Relaxed structures: Ba2OS

Films of Ba2OS with (11-20) faces were cut to different thicknesses. Each has the bulk's composition, and bare surfaces. Indices refer to the conventional cell of the ordered crystal (P3m1). The in-plane lattice was held at the bulk's, and all atoms relaxed.

The (11-20) surface of Ba2OS (P3m1), 4.6 Å film, relaxed in PBE (GPAW):
8
Lattice="7.5518 0 0 0 7.9883 0 0 0 15.3111" pbc="T T F"
S 0.869 6.77 6.329
Ba 7.209 1.488 6.587
Ba 3.938 6.762 6.661
O 4.937 0.957 7.262
O 4.937 4.951 8.049
Ba 3.938 2.767 8.65
Ba 7.209 5.482 8.724
S 0.869 2.776 8.982

The (11-20) surface of Ba2OS (P3m1), 6.9 Å film, relaxed in PBE (GPAW):
12
Lattice="7.5518 0 0 0 7.9883 0 0 0 17.6221" pbc="T T F"
S 0.876 6.686 6.249
Ba 7.215 1.394 6.34
Ba 3.946 6.777 6.757
O 4.916 1.03 6.994
S 0.848 2.628 8.811
Ba 4.051 2.604 8.811
O 4.715 5.43 8.811
Ba 7.341 5.494 8.811
O 4.916 1.03 10.628
Ba 3.946 6.777 10.865
Ba 7.215 1.394 11.282
S 0.876 6.686 11.374

The (11-20) surface of Ba2OS (P3m1), 9.2 Å film, relaxed in PBE (GPAW):
16
Lattice="7.5518 0 0 0 7.9883 0 0 0 19.9332" pbc="T T F"
S 0.826 6.687 6.17
Ba 7.172 1.38 6.332
Ba 3.874 6.792 6.855
O 4.961 0.987 7.24
S 0.944 2.642 8.69
Ba 7.328 5.439 8.701
O 4.734 5.365 8.763
Ba 4.069 2.661 8.925
Ba 4.069 6.655 11.008
O 4.734 1.371 11.171
Ba 7.328 1.445 11.232
S 0.944 6.636 11.244
O 4.961 4.981 12.693
Ba 3.874 2.798 13.079
Ba 7.172 5.374 13.601
S 0.826 2.693 13.763
